Relaxed structures: ZrNbCu2Si4

In ZrNbCu2Si4, one Zr atom in 4 was replaced by Sc, Ti or Ta. All runs used one cell of 32 atoms, in which the atoms and the lattice relaxed.

ZrNbCu2Si4 (P4mm), relaxed in HSE06:
{"group": "P4mm", "cell": {"a": 3.62, "c": 8.937}, "sites": [["Cu", "2c", 0, 0.5, 0.2744], ["Nb", "1a", 0, 0, 0.54], ["Si", "1a", 0, 0, 0.0964], ["Si", "1b", 0.5, 0.5, 0.4534], ["Si", "2c", 0, 0.5, 0.7617], ["Zr", "1b", 0.5, 0.5, 0]]}

ZrNbCu2Si4 (P4mm), relaxed in HISS:
{"group": "P4mm", "cell": {"a": 3.61, "c": 8.909}, "sites": [["Cu", "2c", 0, 0.5, 0.2746], ["Nb", "1b", 0.5, 0.5, 0.5395], ["Si", "1a", 0, 0, 0.4533], ["Si", "1b", 0.5, 0.5, 0.0972], ["Si", "2c", 0, 0.5, 0.7613], ["Zr", "1a", 0, 0, 0.0003]]}

Sc substituting for Zr in ZrNbCu2Si4 (P4mm), 1 in 4, relaxed in r2SCAN:
{"group": "I4mm", "cell": {"a": 7.246, "c": 17.917}, "sites": [["Cu", "8d", 0, 0.25, 0.3623], ["Cu", "8d", 0, 0.2503, 0.8632], ["Nb", "8c", 0.2498, 0.2498, 0.7307], ["Sc", "2a", 0, 0, 0.9989], ["Si", "2a", 0, 0, 0.2754], ["Si", "2a", 0, 0, 0.7762], ["Si", "4b", 0, 0.5, 0.2752], ["Si", "8c", 0.2496, 0.2496, 0.4492], ["Si", "8d", 0, 0.2492, 0.1191], ["Si", "8d", 0, 0.2501, 0.6195], ["Zr", "2a", 0, 0, 0.499], ["Zr", "4b", 0, 0.5, 0.4998]]}

Sc substituting for Zr in ZrNbCu2Si4 (P4mm), 1 in 4, relaxed in PBEsol:
{"group": "I4mm", "cell": {"a": 7.22, "c": 17.7}, "sites": [["Cu", "8d", 0, 0.2501, 0.3627], ["Cu", "8d", 0, 0.2502, 0.8634], ["Nb", "8c", 0.2499, 0.2499, 0.7308], ["Sc", "2a", 0, 0, 0.9983], ["Si", "2a", 0, 0, 0.2745], ["Si", "2a", 0, 0, 0.775], ["Si", "4b", 0, 0.5, 0.2741], ["Si", "8c", 0.25, 0.25, 0.4512], ["Si", "8d", 0, 0.2491, 0.1184], ["Si", "8d", 0, 0.2501, 0.619], ["Zr", "2a", 0, 0, 0.4987], ["Zr", "4b", 0, 0.5, 0.4994]]}

Sc substituting for Zr in ZrNbCu2Si4 (P4mm), 1 in 4, relaxed in HSE06:
{"group": "I4mm", "cell": {"a": 7.239, "c": 17.893}, "sites": [["Cu", "8d", 0, 0.2501, 0.3624], ["Cu", "8d", 0, 0.2503, 0.8633], ["Nb", "8c", 0.2498, 0.2498, 0.73], ["Sc", "2a", 0, 0, 0.999], ["Si", "2a", 0, 0, 0.2735], ["Si", "2a", 0, 0, 0.7742], ["Si", "4b", 0, 0.5, 0.2732], ["Si", "8c", 0.2495, 0.2495, 0.4517], ["Si", "8d", 0, 0.2493, 0.119], ["Si", "8d", 0, 0.25, 0.6194], ["Zr", "2a", 0, 0, 0.4993], ["Zr", "4b", 0, 0.5, 0.0001]]}

Sc substituting for Zr in ZrNbCu2Si4 (P4mm), 1 in 4, relaxed in HISS:
{"group": "I4mm", "cell": {"a": 7.218, "c": 17.837}, "sites": [["Cu", "8d", 0, 0.2501, 0.3623], ["Cu", "8d", 0, 0.2503, 0.8632], ["Nb", "8c", 0.2498, 0.2498, 0.7302], ["Sc", "2a", 0, 0, 0.9989], ["Si", "2a", 0, 0, 0.2735], ["Si", "2a", 0, 0, 0.7742], ["Si", "4b", 0, 0.5, 0.2731], ["Si", "8c", 0.2495, 0.2495, 0.4512], ["Si", "8d", 0, 0.2493, 0.1192], ["Si", "8d", 0, 0.25, 0.6197], ["Zr", "2a", 0, 0, 0.4991], ["Zr", "4b", 0, 0.5, 0]]}

Ti substituting for Zr in ZrNbCu2Si4 (P4mm), 1 in 4, relaxed in r2SCAN:
{"group": "I4mm", "cell": {"a": 7.221, "c": 17.771}, "sites": [["Cu", "8d", 0, 0.2483, 0.8628], ["Cu", "8d", 0, 0.2512, 0.3643], ["Nb", "8c", 0.2491, 0.2491, 0.23], ["Si", "2a", 0, 0, 0.2766], ["Si", "2a", 0, 0, 0.7736], ["Si", "4b", 0, 0.5, 0.275], ["Si", "8c", 0.245, 0.245, 0.9519], ["Si", "8d", 0, 0.247, 0.1167], ["Si", "8d", 0, 0.2504, 0.6185], ["Ti", "2a", 0, 0, 0.0009], ["Zr", "2a", 0, 0, 0.4992], ["Zr", "4b", 0, 0.5, 0.4992]]}

Ti substituting for Zr in ZrNbCu2Si4 (P4mm), 1 in 4, relaxed in PBEsol:
{"group": "I4mm", "cell": {"a": 7.198, "c": 17.573}, "sites": [["Cu", "8d", 0, 0.2482, 0.8631], ["Cu", "8d", 0, 0.2511, 0.3644], ["Nb", "8c", 0.2491, 0.2491, 0.2301], ["Si", "2a", 0, 0, 0.2756], ["Si", "2a", 0, 0, 0.7726], ["Si", "4b", 0, 0.5, 0.2741], ["Si", "8c", 0.2451, 0.2451, 0.9536], ["Si", "8d", 0, 0.247, 0.1162], ["Si", "8d", 0, 0.2505, 0.6181], ["Ti", "2a", 0, 0, 0.0006], ["Zr", "2a", 0, 0, 0.4988], ["Zr", "4b", 0, 0.5, 0.4989]]}

Ti substituting for Zr in ZrNbCu2Si4 (P4mm), 1 in 4, relaxed in HSE06:
{"group": "I4mm", "cell": {"a": 7.211, "c": 17.76}, "sites": [["Cu", "8d", 0, 0.2483, 0.863], ["Cu", "8d", 0, 0.2511, 0.3644], ["Nb", "8c", 0.2492, 0.2492, 0.2291], ["Si", "2a", 0, 0, 0.2747], ["Si", "2a", 0, 0, 0.7718], ["Si", "4b", 0, 0.5, 0.2732], ["Si", "8c", 0.2446, 0.2446, 0.9545], ["Si", "8d", 0, 0.247, 0.1166], ["Si", "8d", 0, 0.2505, 0.6183], ["Ti", "2a", 0, 0, 0.0011], ["Zr", "2a", 0, 0, 0.4995], ["Zr", "4b", 0, 0.5, 0.4995]]}

Ti substituting for Zr in ZrNbCu2Si4 (P4mm), 1 in 4, relaxed in HISS:
{"group": "I4mm", "cell": {"a": 7.189, "c": 17.7}, "sites": [["Cu", "8d", 0, 0.2482, 0.8629], ["Cu", "8d", 0, 0.2512, 0.3644], ["Nb", "8c", 0.2491, 0.2491, 0.2293], ["Si", "2a", 0, 0, 0.2749], ["Si", "2a", 0, 0, 0.7717], ["Si", "4b", 0, 0.5, 0.2733], ["Si", "8c", 0.2441, 0.2441, 0.9543], ["Si", "8d", 0, 0.2469, 0.1167], ["Si", "8d", 0, 0.2505, 0.6185], ["Ti", "2a", 0, 0, 0.0007], ["Zr", "2a", 0, 0, 0.4994], ["Zr", "4b", 0, 0.5, 0.4993]]}

Ta substituting for Zr in ZrNbCu2Si4 (P4mm), 1 in 4, relaxed in r2SCAN:
{"group": "I4mm", "cell": {"a": 7.221, "c": 17.776}, "sites": [["Cu", "8d", 0, 0.2479, 0.8625], ["Cu", "8d", 0, 0.2515, 0.3642], ["Nb", "8c", 0.2493, 0.2493, 0.2299], ["Si", "2a", 0, 0, 0.2765], ["Si", "2a", 0, 0, 0.7728], ["Si", "4b", 0, 0.5, 0.2751], ["Si", "8c", 0.2456, 0.2456, 0.9517], ["Si", "8d", 0, 0.2483, 0.1171], ["Si", "8d", 0, 0.2501, 0.6183], ["Ta", "2a", 0, 0, 0.0024], ["Zr", "2a", 0, 0, 0.4998], ["Zr", "4b", 0, 0.5, 0.4995]]}

Ta substituting for Zr in ZrNbCu2Si4 (P4mm), 1 in 4, relaxed in PBEsol:
{"group": "I4mm", "cell": {"a": 7.198, "c": 17.587}, "sites": [["Cu", "8d", 0, 0.248, 0.8628], ["Cu", "8d", 0, 0.2513, 0.3643], ["Nb", "8c", 0.2493, 0.2493, 0.23], ["Si", "2a", 0, 0, 0.2753], ["Si", "2a", 0, 0, 0.7719], ["Si", "4b", 0, 0.5, 0.2741], ["Si", "8c", 0.2461, 0.2461, 0.9531], ["Si", "8d", 0, 0.2485, 0.1169], ["Si", "8d", 0, 0.2501, 0.618], ["Ta", "2a", 0, 0, 0.0019], ["Zr", "2a", 0, 0, 0.4995], ["Zr", "4b", 0, 0.5, 0.4992]]}

Ta substituting for Zr in ZrNbCu2Si4 (P4mm), 1 in 4, relaxed in HSE06:
{"group": "I4mm", "cell": {"a": 7.213, "c": 17.765}, "sites": [["Cu", "8d", 0, 0.2481, 0.8627], ["Cu", "8d", 0, 0.2514, 0.3642], ["Nb", "8c", 0.2495, 0.2495, 0.2292], ["Si", "2a", 0, 0, 0.2743], ["Si", "2a", 0, 0, 0.771], ["Si", "4b", 0, 0.5, 0.2731], ["Si", "8c", 0.2456, 0.2456, 0.9539], ["Si", "8d", 0, 0.2485, 0.1171], ["Si", "8d", 0, 0.2501, 0.6182], ["Ta", "2a", 0, 0, 0.003], ["Zr", "2a", 0, 0, 0.5002], ["Zr", "4b", 0, 0.5, 0.4999]]}

Ta substituting for Zr in ZrNbCu2Si4 (P4mm), 1 in 4, relaxed in HISS:
{"group": "I4mm", "cell": {"a": 7.192, "c": 17.705}, "sites": [["Cu", "8d", 0, 0.248, 0.8626], ["Cu", "8d", 0, 0.2514, 0.3641], ["Nb", "8c", 0.2495, 0.2495, 0.2294], ["Si", "2a", 0, 0, 0.2744], ["Si", "2a", 0, 0, 0.7709], ["Si", "4b", 0, 0.5, 0.2731], ["Si", "8c", 0.2454, 0.2454, 0.9536], ["Si", "8d", 0, 0.2485, 0.1173], ["Si", "8d", 0, 0.2501, 0.6184], ["Ta", "2a", 0, 0, 0.0028], ["Zr", "2a", 0, 0, 0.5001], ["Zr", "4b", 0, 0.5, 0.4998]]}
